Relaxed structures from a DFT study of Ge on Mo's site in MoSe2 (P63/mmc)

They can include metastable forms and reference structures, such as a clean host or a free molecule. Learned potentials proposed many of the starting structures, and made any amorphous part.

A periodic cell (GeMo17Se36, charge +1, net moment 1 μB), relaxed in DD-RSH-CAM:
54
Lattice="9.916 0 0 4.958 8.5875 0 0 0 13.0926" pbc="T T T"
Se 4.976 0.933 1.557
Se 6.616 3.816 1.649
Se 4.959 6.682 1.645
Se 8.295 6.702 1.579
Se 11.554 6.711 1.551
Se 1.72 0.9 1.66
Se 8.218 0.923 1.663
Se 3.263 3.794 1.655
Se 9.907 3.913 1.659
Mo 3.438 1.854 3.27
Mo 6.497 1.875 3.272
Ge 9.947 1.937 3.273
Mo 4.936 4.759 3.269
Mo 8.226 4.88 3.269
Mo 11.592 4.924 3.27
Mo 6.679 7.547 3.269
Mo 13.136 7.544 3.267
Mo 9.943 7.651 3.27
Se 1.722 0.897 4.881
Se 8.216 0.924 4.878
Se 3.263 3.795 4.884
Se 6.616 3.817 4.891
Se 9.908 3.912 4.88
Se 4.958 6.682 4.893
Se 4.975 0.931 4.983
Se 8.295 6.7 4.96
Se 11.557 6.711 4.987
Se 3.305 1.908 8.18
Se 6.612 1.907 8.179
Se 9.916 1.908 8.178
Se 4.957 4.77 8.18
Se 8.263 4.77 8.179
Se 11.568 4.769 8.18
Se 6.609 7.633 8.181
Se 9.917 7.635 8.186
Se 13.224 7.635 8.18
Mo 1.654 0.957 9.816
Mo 4.962 0.961 9.816
Mo 8.267 0.958 9.816
Mo 3.307 3.819 9.816
Mo 6.613 3.819 9.815
Mo 9.918 3.819 9.816
Mo 4.96 6.681 9.817
Mo 8.264 6.681 9.816
Mo 11.575 6.681 9.816
Se 9.917 7.634 11.446
Se 3.304 1.909 11.453
Se 6.613 1.909 11.452
Se 9.916 1.909 11.454
Se 4.957 4.77 11.452
Se 8.262 4.769 11.451
Se 11.568 4.77 11.451
Se 6.61 7.634 11.452
Se 13.222 7.635 11.453

A periodic cell (GeMo17Se36, net moment 2 μB), relaxed in DD-RSH-CAM:
54
Lattice="9.916 0 0 4.958 8.5875 0 0 0 13.0926" pbc="T T T"
Se 4.967 0.935 1.571
Se 6.62 3.816 1.649
Se 4.96 6.683 1.648
Se 8.291 6.701 1.575
Se 11.554 6.704 1.573
Se 1.71 0.905 1.665
Se 8.219 0.927 1.669
Se 3.279 3.803 1.657
Se 9.903 3.901 1.663
Mo 3.417 1.862 3.27
Mo 6.507 1.88 3.269
Ge 9.95 1.94 3.273
Mo 4.952 4.765 3.269
Mo 8.231 4.886 3.269
Mo 11.584 4.894 3.269
Mo 6.686 7.549 3.27
Mo 9.925 7.644 3.269
Mo 13.151 7.556 3.269
Se 1.713 0.902 4.877
Se 8.218 0.926 4.871
Se 3.279 3.804 4.882
Se 6.62 3.815 4.889
Se 9.903 3.9 4.877
Se 4.96 6.682 4.892
Se 4.968 0.934 4.968
Se 8.293 6.7 4.963
Se 11.554 6.703 4.965
Se 3.305 1.908 8.178
Se 6.613 1.908 8.178
Se 9.917 1.909 8.177
Se 4.957 4.77 8.179
Se 8.264 4.769 8.179
Se 11.568 4.77 8.178
Se 6.609 7.634 8.18
Se 9.917 7.635 8.184
Se 13.223 7.636 8.178
Mo 1.655 0.957 9.816
Mo 4.961 0.96 9.816
Mo 8.267 0.958 9.816
Mo 3.306 3.818 9.816
Mo 6.613 3.819 9.816
Mo 9.918 3.819 9.816
Mo 4.96 6.681 9.816
Mo 8.264 6.681 9.816
Mo 11.575 6.681 9.816
Se 9.918 7.634 11.448
Se 3.304 1.908 11.454
Se 6.613 1.908 11.454
Se 9.916 1.909 11.454
Se 4.957 4.77 11.453
Se 8.263 4.769 11.452
Se 11.568 4.77 11.453
Se 6.609 7.634 11.453
Se 13.222 7.636 11.454

A periodic cell (GeMo17Se36, charge -1, net moment 1 μB), relaxed in DD-RSH-CAM:
54
Lattice="9.916 0 0 4.958 8.5875 0 0 0 13.0926" pbc="T T T"
Se 4.96 0.941 1.601
Se 6.597 3.825 1.642
Se 8.298 6.683 1.577
Se 11.542 6.688 1.584
Se 1.715 0.895 1.658
Se 8.211 0.927 1.682
Se 3.29 3.82 1.653
Se 9.888 3.873 1.668
Se 4.952 6.707 1.663
Mo 3.387 1.892 3.272
Mo 6.518 1.91 3.275
Ge 9.981 1.938 3.265
Mo 4.947 4.776 3.273
Mo 8.208 4.858 3.271
Mo 11.575 4.866 3.271
Mo 6.717 7.548 3.272
Mo 9.91 7.617 3.273
Mo 13.123 7.565 3.276
Se 1.713 0.895 4.881
Se 4.957 0.94 4.946
Se 8.209 0.924 4.872
Se 3.288 3.82 4.891
Se 6.599 3.826 4.903
Se 9.888 3.865 4.869
Se 4.955 6.705 4.885
Se 8.298 6.682 4.967
Se 11.54 6.684 4.963
Se 3.304 1.908 8.175
Se 6.612 1.907 8.175
Se 9.915 1.908 8.176
Se 4.956 4.771 8.177
Se 8.263 4.769 8.176
Se 11.566 4.769 8.175
Se 6.609 7.634 8.177
Se 9.916 7.636 8.18
Se 13.221 7.636 8.174
Mo 1.657 0.958 9.815
Mo 4.962 0.961 9.815
Mo 8.267 0.958 9.814
Mo 3.307 3.82 9.815
Mo 6.614 3.82 9.814
Mo 9.919 3.821 9.815
Mo 4.96 6.684 9.815
Mo 8.266 6.683 9.815
Mo 11.574 6.682 9.814
Se 9.917 7.634 11.45
Se 3.303 1.908 11.454
Se 6.612 1.907 11.455
Se 9.915 1.907 11.454
Se 4.956 4.771 11.452
Se 8.262 4.769 11.452
Se 11.567 4.77 11.454
Se 6.609 7.635 11.453
Se 13.22 7.636 11.454

A periodic cell (GeMo17Se36, charge -2), relaxed in DD-RSH-CAM:
54
Lattice="9.916 0 0 4.958 8.5875 0 0 0 13.0926" pbc="T T T"
Se 4.963 0.926 1.582
Se 8.286 6.681 1.612
Se 11.556 6.681 1.589
Se 1.695 0.888 1.671
Se 8.227 0.915 1.69
Se 3.282 3.79 1.655
Se 6.609 3.808 1.651
Se 9.897 3.875 1.665
Se 4.96 6.656 1.652
Mo 3.392 1.854 3.271
Mo 6.51 1.879 3.271
Ge 9.959 1.936 3.274
Mo 4.945 4.746 3.271
Mo 8.24 4.836 3.271
Mo 11.573 4.848 3.271
Mo 13.162 7.538 3.273
Mo 6.664 7.554 3.272
Mo 9.922 7.626 3.271
Se 1.7 0.884 4.874
Se 8.224 0.911 4.858
Se 3.281 3.791 4.887
Se 6.61 3.808 4.89
Se 9.896 3.873 4.878
Se 4.961 6.655 4.893
Se 8.287 6.681 4.93
Se 4.963 0.925 4.96
Se 11.555 6.68 4.954
Se 3.303 1.893 8.179
Se 6.612 1.891 8.179
Se 9.914 1.894 8.18
Se 4.955 4.755 8.181
Se 8.262 4.755 8.181
Se 11.565 4.755 8.18
Se 6.607 7.617 8.18
Se 9.915 7.62 8.184
Se 13.22 7.621 8.178
Mo 1.655 0.941 9.82
Mo 4.96 0.946 9.821
Mo 8.265 0.942 9.82
Mo 3.305 3.803 9.821
Mo 6.613 3.803 9.821
Mo 9.917 3.807 9.822
Mo 4.959 6.668 9.821
Mo 8.263 6.667 9.821
Mo 11.574 6.667 9.821
Se 3.301 1.892 11.462
Se 6.612 1.892 11.463
Se 9.915 1.893 11.461
Se 4.955 4.755 11.461
Se 8.26 4.755 11.461
Se 11.567 4.755 11.462
Se 6.608 7.62 11.462
Se 9.916 7.619 11.458
Se 13.22 7.622 11.463
